Relaxed structures: MgCdZn4O6

In MgCdZn4O6, one O atom in 12 (site 2 of 6) was replaced by N or Cl. All runs used one cell of 24 atoms, in which the atoms and the lattice relaxed.

N substituting for O (site 2 of 6) in MgCdZn4O6 (P1), 1 in 12, spin-polarized, relaxed in PBEsol:
24
Lattice="5.2868 -3.2793 -0.0075 -5.2892 -3.2831 0.003 -0.0678 1.6359 -8.5846" pbc="T T T"
Zn -0.053 -3.285 -7.662
Zn -0.056 -0.004 -7.655
O -2.043 -3.292 -7.629
O -2.045 0.002 -7.616
Zn -2.712 -1.649 -6.766
Zn 2.565 -1.641 -6.768
O -4.697 -1.647 -6.72
O 0.584 -1.646 -6.72
O -2.011 -1.659 -4.967
O 3.283 -1.617 -4.977
Mg -0.05 -4.911 -4.83
Mg -0.056 -1.652 -4.823
O 0.454 -3.282 -3.814
Cd 2.645 -3.276 -3.752
O 0.371 -0.001 -3.811
Cd -2.702 -3.285 -3.715
Zn -0.034 -3.284 -1.879
Zn 0.016 -0.001 -1.855
N -1.969 -3.286 -1.711
O 3.322 -3.284 -1.692
O 0.672 -4.913 -0.956
O 0.668 -1.653 -0.95
Zn -2.625 -1.678 -0.891
Zn 2.654 -1.613 -0.901

Cl substituting for O (site 2 of 6) in MgCdZn4O6 (P1), 1 in 12, relaxed in PBEsol:
24
Lattice="5.4426 -3.3331 -0.0185 -5.4428 -3.3335 0.024 -0.0447 1.6751 -8.688" pbc="T T T"
Zn -0.05 -3.324 -7.694
O -2.044 0.005 -7.671
Zn -0.037 0.007 -7.697
O -2.057 -3.332 -7.633
O -4.799 -1.659 -6.762
O 0.65 -1.657 -6.78
Zn 2.655 -1.69 -6.817
Zn -2.799 -1.639 -6.848
O -2.01 -1.639 -5.058
O 3.437 -1.676 -5.045
Mg -0.062 -4.968 -4.882
Mg -0.068 -1.683 -4.886
Cd -2.988 -3.315 -4.197
O 0.513 -3.323 -3.901
O 0.329 0.007 -3.854
Cd 2.759 -3.334 -3.828
Zn 0.371 -3.33 -1.963
Zn 0.016 0.001 -1.868
Cl -2.017 -3.345 -1.823
O 3.456 -3.332 -1.731
O 0.676 -4.996 -0.924
O 0.682 -1.665 -0.928
Zn 2.611 -4.768 -0.718
Zn 2.613 -1.909 -0.692
